Relaxed structures: Cu2GeS3

Hydrostatic pressure was applied to Cu2GeS3. The atoms and the lattice relaxed at each pressure.

Cu2GeS3 (Imm2), at 2.5 GPa, relaxed in r2SCAN (VASP):
{"group": "Imm2", "cell": {"a": 3.706, "b": 11.001, "c": 5.231}, "sites": [["Cu", "4d", 0, 0.3338, 0.0003], ["Ge", "2a", 0, 0, 0.0305], ["S", "2b", 0, 0.5, 0.2586], ["S", "4d", 0, 0.1683, 0.2561]]}

Cu2GeS3 (Imm2), at 2.5 GPa, relaxed in PBEsol (GPAW):
{"group": "Imm2", "cell": {"a": 3.721, "b": 10.97, "c": 5.184}, "sites": [["Cu", "4d", 0, 0.3337, 0.9989], ["Ge", "2a", 0, 0, 0.029], ["S", "2b", 0, 0.5, 0.2554], ["S", "4d", 0, 0.17, 0.2598]]}

Cu2GeS3 (Imm2), at 5 GPa, relaxed in r2SCAN (VASP):
{"group": "Imm2", "cell": {"a": 3.672, "b": 10.917, "c": 5.189}, "sites": [["Cu", "4d", 0, 0.3341, 0.0007], ["Ge", "2a", 0, 0, 0.0303], ["S", "2b", 0, 0.5, 0.2578], ["S", "4d", 0, 0.1687, 0.2562]]}

Cu2GeS3 (Imm2), at 5 GPa, relaxed in PBEsol (GPAW):
{"group": "Imm2", "cell": {"a": 3.689, "b": 10.886, "c": 5.142}, "sites": [["Cu", "4d", 0, 0.3341, 0.9989], ["Ge", "2a", 0, 0, 0.0291], ["S", "2b", 0, 0.5, 0.2551], ["S", "4d", 0, 0.1705, 0.2598]]}

Cu2GeS3 (Imm2), at 10 GPa, relaxed in r2SCAN (VASP):
{"group": "Imm2", "cell": {"a": 3.611, "b": 10.767, "c": 5.123}, "sites": [["Cu", "4d", 0, 0.3349, 0.999], ["Ge", "2a", 0, 0, 0.9694], ["S", "2b", 0, 0.5, 0.7429], ["S", "4d", 0, 0.1695, 0.744]]}

Cu2GeS3 (Imm2), at 10 GPa, relaxed in PBEsol (GPAW):
{"group": "Imm2", "cell": {"a": 3.634, "b": 10.742, "c": 5.074}, "sites": [["Cu", "4d", 0, 0.3348, 0.9989], ["Ge", "2a", 0, 0, 0.0297], ["S", "2b", 0, 0.5, 0.255], ["S", "4d", 0, 0.1713, 0.2597]]}
